Computed properties of SnSiGe2S4Se4 (Pm)

This crystal was built from SnGeS2Se2 (P21/m; itself made from SnSe2 by substitution) by replacing 50% of the Sn by Si in an ordered pattern.

How was it computed?
Our DFT code relaxed the cell in PBE+D3(BJ), with our DFT code's soft PAW datasets, plane waves to 420 eV, Gaussian smearing of 0.1 eV. That geometry also served for r2SCAN (VASP).

Computing times, on virtual CPUs of a shared Intel Xeon (Granite Rapids) server
Method | k-points | One run
PBE+D3(BJ) (our DFT code) | 5×8×3 | 2.9 min on 1 CPU
r2SCAN (VASP) | 5×8×3 | not given
One run is the wall time to compute the 12-atom cell from scratch, at fixed geometry with those k-points, plus any analysis of its bands, orbitals and charges, which differs between methods.

The density of states is a broadened average over interpolated bands, and can be 20% or more from the value at the Fermi level itself. The formation energy's elemental references include the S8 molecule.

Where are the atoms?
The crystal is monoclinic (Pm). Its primitive cell in POSCAR format:
SnSiGe2S4Se4
1.0
6.1503 0 0.0102
0 3.5174 0
0.0174 0 11.8249
S Ge Se Si Sn
4 2 4 1 1
Direct
0.565 0.25 0.6137
0.403 0.75 0.3704
0.0989 0.75 0.6199
0.9313 0.25 0.3733
0.2493 0.25 0.741
0.7522 0.75 0.2595
0.5715 0.25 0.1361
0.4075 0.75 0.8738
0.0946 0.75 0.1371
0.9289 0.25 0.8771
0.2488 0.25 0.2618
0.7488 0.75 0.7362

What does the calculation predict?
Formation energy (eV/atom): PBE+D3(BJ) gives −0.329
Volume per atom (Å³): PBE+D3(BJ) gives 21.32
Bulk modulus (GPa): PBE+D3(BJ) gives 39
Density of states within 0.4 eV of E_F (states/eV per atom): PBE+D3(BJ) gives 0.16, r2SCAN gives 0.10

It has no band gap in PBE+D3(BJ), and the states at the Fermi level are mainly Se p and S p.

What is known of its stability?
At 0 K, PBE+D3(BJ) finds no imaginary vibration at the zone centre. Its PBE+D3(BJ) energy of mixing from SnGeS2Se2 and SiGeS2Se2 in the P21/m structure is +17 meV/atom.